Relaxed structures: La3ScSn12

One point defect at a time was put into La3ScSn12: Sn vacancy (site 1 of 5); La vacancy (site 1 of 2); C interstitial. The perfect cell has 32 atoms. Its lattice was held, and the atoms relaxed.

La3ScSn12 (P4/mmm), relaxed in r2SCAN:
{"group": "P4/mmm", "cell": {"a": 4.777, "c": 18.792}, "sites": [["La", "1a", 0, 0, 0], ["La", "2g", 0, 0, 0.2556], ["Sc", "1b", 0, 0, 0.5], ["Sn", "1c", 0.5, 0.5, 0], ["Sn", "1d", 0.5, 0.5, 0.5], ["Sn", "2h", 0.5, 0.5, 0.2556], ["Sn", "4i", 0, 0.5, 0.128], ["Sn", "4i", 0, 0.5, 0.3853]]}

La3ScSn12 (P4/mmm), relaxed in PBEsol:
{"group": "P4/mmm", "cell": {"a": 4.716, "c": 18.55}, "sites": [["La", "1a", 0, 0, 0], ["La", "2g", 0, 0, 0.2549], ["Sc", "1b", 0, 0, 0.5], ["Sn", "1c", 0.5, 0.5, 0], ["Sn", "1d", 0.5, 0.5, 0.5], ["Sn", "2h", 0.5, 0.5, 0.2552], ["Sn", "4i", 0, 0.5, 0.1277], ["Sn", "4i", 0, 0.5, 0.3841]]}

A neutral Sn vacancy (site 1 of 5) in La3ScSn12 (P4/mmm), 32-atom cell, relaxed in r2SCAN:
{"group": "I4/mmm", "cell": {"a": 6.755, "c": 37.583}, "sites": [["La", "4c", 0, 0.5, 0], ["La", "8g", 0, 0.5, 0.1277], ["Sc", "4d", 0, 0.5, 0.25], ["Sn", "2b", 0, 0, 0.5], ["Sn", "4e", 0, 0, 0.1271], ["Sn", "4e", 0, 0, 0.2496], ["Sn", "4e", 0, 0, 0.3767], ["Sn", "16m", 0.2467, 0.2467, 0.0631], ["Sn", "16m", 0.2496, 0.2496, 0.1923]]}

A neutral Sn vacancy (site 1 of 5) in La3ScSn12 (P4/mmm), 32-atom cell, relaxed in PBEsol:
{"group": "I4/mmm", "cell": {"a": 6.67, "c": 37.101}, "sites": [["La", "4c", 0, 0.5, 0], ["La", "8g", 0, 0.5, 0.1273], ["Sc", "4d", 0, 0.5, 0.25], ["Sn", "2b", 0, 0, 0.5], ["Sn", "4e", 0, 0, 0.1271], ["Sn", "4e", 0, 0, 0.2495], ["Sn", "4e", 0, 0, 0.3762], ["Sn", "16m", 0.2461, 0.2461, 0.0628], ["Sn", "16m", 0.2496, 0.2496, 0.3083]]}

A neutral La vacancy (site 1 of 2) in La3ScSn12 (P4/mmm), 32-atom cell, relaxed in r2SCAN:
{"group": "I4/mmm", "cell": {"a": 6.755, "c": 37.583}, "sites": [["La", "2b", 0, 0, 0.5], ["La", "4e", 0, 0, 0.1288], ["La", "4e", 0, 0, 0.3761], ["Sc", "4e", 0, 0, 0.248], ["Sn", "4c", 0, 0.5, 0], ["Sn", "4d", 0, 0.5, 0.25], ["Sn", "8g", 0, 0.5, 0.1248], ["Sn", "16m", 0.2332, 0.2332, 0.0598], ["Sn", "16m", 0.2449, 0.2449, 0.3084]]}

A neutral La vacancy (site 1 of 2) in La3ScSn12 (P4/mmm), 32-atom cell, relaxed in PBEsol:
{"group": "I4/mmm", "cell": {"a": 6.67, "c": 37.101}, "sites": [["La", "2b", 0, 0, 0.5], ["La", "4e", 0, 0, 0.1281], ["La", "4e", 0, 0, 0.3754], ["Sc", "4e", 0, 0, 0.2487], ["Sn", "4c", 0, 0.5, 0], ["Sn", "4d", 0, 0.5, 0.25], ["Sn", "8g", 0, 0.5, 0.1249], ["Sn", "16m", 0.2365, 0.2365, 0.0602], ["Sn", "16m", 0.2466, 0.2466, 0.3089]]}

A neutral C interstitial in La3ScSn12 (P4/mmm), 32-atom cell, relaxed in r2SCAN:
{"group": "I4mm", "cell": {"a": 6.755, "c": 37.583}, "sites": [["C", "2a", 0, 0, 0.3029], ["La", "2a", 0, 0, 0.1273], ["La", "2a", 0, 0, 0.3731], ["La", "2a", 0, 0, 0.4985], ["La", "2a", 0, 0, 0.6261], ["La", "2a", 0, 0, 0.8728], ["La", "2a", 0, 0, 0.9986], ["Sc", "2a", 0, 0, 0.2438], ["Sc", "2a", 0, 0, 0.7465], ["Sn", "4b", 0, 0.5, 0.125], ["Sn", "4b", 0, 0.5, 0.2493], ["Sn", "4b", 0, 0.5, 0.3683], ["Sn", "4b", 0, 0.5, 0.4981], ["Sn", "8c", 0.2464, 0.2464, 0.6905], ["Sn", "8c", 0.2484, 0.2484, 0.3064], ["Sn", "8c", 0.2487, 0.2487, 0.9352], ["Sn", "8c", 0.2495, 0.2495, 0.0626]]}

A neutral C interstitial in La3ScSn12 (P4/mmm), 32-atom cell, relaxed in PBEsol:
{"group": "I4mm", "cell": {"a": 6.67, "c": 37.101}, "sites": [["C", "2a", 0, 0, 0.3032], ["La", "2a", 0, 0, 0.1263], ["La", "2a", 0, 0, 0.373], ["La", "2a", 0, 0, 0.4986], ["La", "2a", 0, 0, 0.6255], ["La", "2a", 0, 0, 0.8727], ["La", "2a", 0, 0, 0.9986], ["Sc", "2a", 0, 0, 0.2439], ["Sc", "2a", 0, 0, 0.7464], ["Sn", "4b", 0, 0.5, 0.1254], ["Sn", "4b", 0, 0.5, 0.2489], ["Sn", "4b", 0, 0.5, 0.37], ["Sn", "4b", 0, 0.5, 0.4986], ["Sn", "8c", 0.2473, 0.2473, 0.6897], ["Sn", "8c", 0.2491, 0.2491, 0.9353], ["Sn", "8c", 0.2497, 0.2497, 0.0623], ["Sn", "8c", 0.2499, 0.2499, 0.8068]]}
